Relaxed structures: MnIr4CuGa2

In MnIr4CuGa2, every Ga atom was replaced by Al, Ge or Cd. Each began in the structure of MnIr4CuGa2, and the atoms and the lattice relaxed within its symmetry.

MnIr4CuGa2 (P4/mmm), spin-polarized, relaxed in r2SCAN (VASP):
{"group": "P4/mmm", "cell": {"a": 4.259, "c": 5.995}, "sites": [["Cu", "1d", 0.5, 0.5, 0.5], ["Ga", "1b", 0, 0, 0.5], ["Ga", "1c", 0.5, 0.5, 0], ["Ir", "4i", 0, 0.5, 0.2528], ["Mn", "1a", 0, 0, 0]]}

MnIr4CuGa2 (P4/mmm), spin-polarized, relaxed in GAM (VASP):
{"group": "P4/mmm", "cell": {"a": 4.289, "c": 6.05}, "sites": [["Cu", "1d", 0.5, 0.5, 0.5], ["Ga", "1b", 0, 0, 0.5], ["Ga", "1c", 0.5, 0.5, 0], ["Ir", "4i", 0, 0.5, 0.2528], ["Mn", "1a", 0, 0, 0]]}

MnIr4CuAl2 (P4/mmm), spin-polarized, relaxed in PBEsol (VASP):
{"group": "P4/mmm", "cell": {"a": 4.212, "c": 5.951}, "sites": [["Al", "1b", 0, 0, 0.5], ["Al", "1c", 0.5, 0.5, 0], ["Cu", "1d", 0.5, 0.5, 0.5], ["Ir", "4i", 0, 0.5, 0.2485], ["Mn", "1a", 0, 0, 0]]}

MnIr4CuAl2 (P4/mmm), spin-polarized, relaxed in GAM (VASP):
{"group": "P4/mmm", "cell": {"a": 4.262, "c": 6.018}, "sites": [["Al", "1b", 0, 0, 0.5], ["Al", "1c", 0.5, 0.5, 0], ["Cu", "1d", 0.5, 0.5, 0.5], ["Ir", "4i", 0, 0.5, 0.2525], ["Mn", "1a", 0, 0, 0]]}

MnIr4CuGe2 (P4/mmm), spin-polarized, not the ground state, relaxed in PBEsol (VASP):
{"group": "P4/mmm", "cell": {"a": 4.256, "c": 5.964}, "sites": [["Cu", "1d", 0.5, 0.5, 0.5], ["Ge", "1b", 0, 0, 0.5], ["Ge", "1c", 0.5, 0.5, 0], ["Ir", "4i", 0, 0.5, 0.2508], ["Mn", "1a", 0, 0, 0]]}

MnIr4CuGe2 (P4/mmm), spin-polarized, not the ground state, relaxed in GAM (VASP):
{"group": "P4/mmm", "cell": {"a": 4.277, "c": 6.03}, "sites": [["Cu", "1d", 0.5, 0.5, 0.5], ["Ge", "1b", 0, 0, 0.5], ["Ge", "1c", 0.5, 0.5, 0], ["Ir", "4i", 0, 0.5, 0.2524], ["Mn", "1a", 0, 0, 0]]}

MnIr4CuCd2 (P4/mmm), spin-polarized, relaxed in PBEsol (VASP) (doubtful: it relaxed to a cell whose proportions differ from the given one's by over 8%):
{"group": "P4/mmm", "cell": {"a": 3.909, "c": 7.671}, "sites": [["Cd", "1b", 0, 0, 0.5], ["Cd", "1c", 0.5, 0.5, 0], ["Cu", "1d", 0.5, 0.5, 0.5], ["Ir", "4i", 0, 0.5, 0.2447], ["Mn", "1a", 0, 0, 0]]}

MnIr4CuCd2 (P4/mmm), spin-polarized, relaxed in GAM (VASP) (doubtful):
{"group": "P4/mmm", "cell": {"a": 3.964, "c": 16.074}, "sites": [["Cd", "1c", 0.5, 0.5, 0], ["Cd", "1d", 0.5, 0.5, 0.5], ["Cd", "2g", 0, 0, 0.2503], ["Cu", "2h", 0.5, 0.5, 0.2504], ["Ir", "4i", 0, 0.5, 0.1252], ["Ir", "4i", 0, 0.5, 0.3758], ["Mn", "1a", 0, 0, 0], ["Mn", "1b", 0, 0, 0.5]]}

MnIr4CuAl2 (P4/mmm), held on the lattice of MnIr4CuGa2, spin-polarized, relaxed in r2SCAN (VASP):
{"group": "P4/mmm", "cell": {"a": 4.259, "c": 5.996}, "sites": [["Al", "1b", 0, 0, 0.5], ["Al", "1c", 0.5, 0.5, 0], ["Cu", "1d", 0.5, 0.5, 0.5], ["Ir", "4i", 0, 0.5, 0.2526], ["Mn", "1a", 0, 0, 0]]}

MnIr4CuAl2 (P4/mmm), held on the lattice of MnIr4CuGa2, spin-polarized, relaxed in PBEsol (VASP):
{"group": "P4/mmm", "cell": {"a": 4.227, "c": 5.971}, "sites": [["Al", "1b", 0, 0, 0.5], ["Al", "1c", 0.5, 0.5, 0], ["Cu", "1d", 0.5, 0.5, 0.5], ["Ir", "4i", 0, 0.5, 0.2485], ["Mn", "1a", 0, 0, 0]]}

MnIr4CuAl2 (P4/mmm), held on the lattice of MnIr4CuGa2, spin-polarized, relaxed in GAM (VASP):
{"group": "P4/mmm", "cell": {"a": 4.288, "c": 6.05}, "sites": [["Al", "1b", 0, 0, 0.5], ["Al", "1c", 0.5, 0.5, 0], ["Cu", "1d", 0.5, 0.5, 0.5], ["Ir", "4i", 0, 0.5, 0.2528], ["Mn", "1a", 0, 0, 0]]}
